Relaxed structures: IrO2

One point defect at a time was put into IrO2: O vacancy; Ir vacancy; B interstitial. The perfect cell has 24 atoms. Its lattice was held, and the atoms relaxed.

A neutral O vacancy in IrO2 (P42/mnm), 24-atom cell, relaxed in PBEsol:
{"group": "Imm2", "cell": {"a": 6.324, "b": 12.615, "c": 6.324}, "sites": [["Ir", "2a", 0, 0, 0.9671], ["Ir", "2b", 0, 0.5, 0.0032], ["Ir", "4d", 0, 0.1183, 0.5074], ["Ir", "4d", 0, 0.2499, 0.0021], ["Ir", "4d", 0, 0.374, 0.5012], ["O", "2a", 0, 0, 0.3121], ["O", "2b", 0, 0.5, 0.3109], ["O", "2b", 0, 0.5, 0.6919], ["O", "4d", 0, 0.2483, 0.6934], ["O", "4d", 0, 0.2491, 0.3118], ["O", "8e", 0.1911, 0.1248, 0.9915], ["O", "8e", 0.1921, 0.3766, 0.0065]]}

A neutral Ir vacancy in IrO2 (P42/mnm), 24-atom cell, relaxed in PBEsol:
{"group": "Immm", "cell": {"a": 6.324, "b": 6.324, "c": 12.615}, "sites": [["Ir", "2b", 0, 0.5, 0.5], ["Ir", "4i", 0, 0, 0.1274], ["Ir", "4i", 0, 0, 0.3805], ["Ir", "4j", 0, 0.5, 0.2462], ["O", "4e", 0.1895, 0, 0], ["O", "4f", 0.1874, 0, 0.5], ["O", "8l", 0, 0.2961, 0.1339], ["O", "8l", 0, 0.3085, 0.3743], ["O", "8m", 0.19, 0, 0.2527]]}

A neutral B interstitial in IrO2 (P42/mnm), 24-atom cell, relaxed in PBEsol:
{"group": "I-4", "cell": {"a": 6.324, "c": 12.615}, "sites": [["B", "2a", 0, 0, 0], ["Ir", "8g", 0.2347, 0.7581, 0.4344], ["Ir", "8g", 0.2401, 0.7553, 0.1881], ["O", "8g", 0.0482, 0.202, 0.9428], ["O", "8g", 0.0496, 0.2458, 0.6881], ["O", "8g", 0.0675, 0.2516, 0.1892], ["O", "8g", 0.068, 0.2479, 0.4361]]}
